Relaxed structures: Pb4SSeTe2

In Pb4SSeTe2, a fraction x of the Pb atoms was replaced by Sn. Every composition used one cell of 16 atoms with 8 of these sites, and the atoms and the lattice relaxed.

Pb4SSeTe2 (P4mm), relaxed in PBEsol (VASP):
{"group": "P4mm", "cell": {"a": 4.426, "c": 12.406}, "sites": [["Pb", "1a", 0, 0, 0.0193], ["Pb", "1a", 0, 0, 0.4914], ["Pb", "1b", 0.5, 0.5, 0.2554], ["Pb", "1b", 0.5, 0.5, 0.7395], ["S", "1a", 0, 0, 0.2523], ["Se", "1b", 0.5, 0.5, 0.495], ["Te", "1a", 0, 0, 0.7493], ["Te", "1b", 0.5, 0.5, 0.9979]]}

Sn4SSeTe2 (P4mm), relaxed in PBEsol (VASP):
{"group": "P4mm", "cell": {"a": 4.314, "c": 12.113}, "sites": [["S", "1a", 0, 0, 0.248], ["Se", "1b", 0.5, 0.5, 0.4973], ["Sn", "1a", 0, 0, 0.0238], ["Sn", "1a", 0, 0, 0.4923], ["Sn", "1b", 0.5, 0.5, 0.2553], ["Sn", "1b", 0.5, 0.5, 0.7373], ["Te", "1a", 0, 0, 0.746], ["Te", "1b", 0.5, 0.5, 0]]}
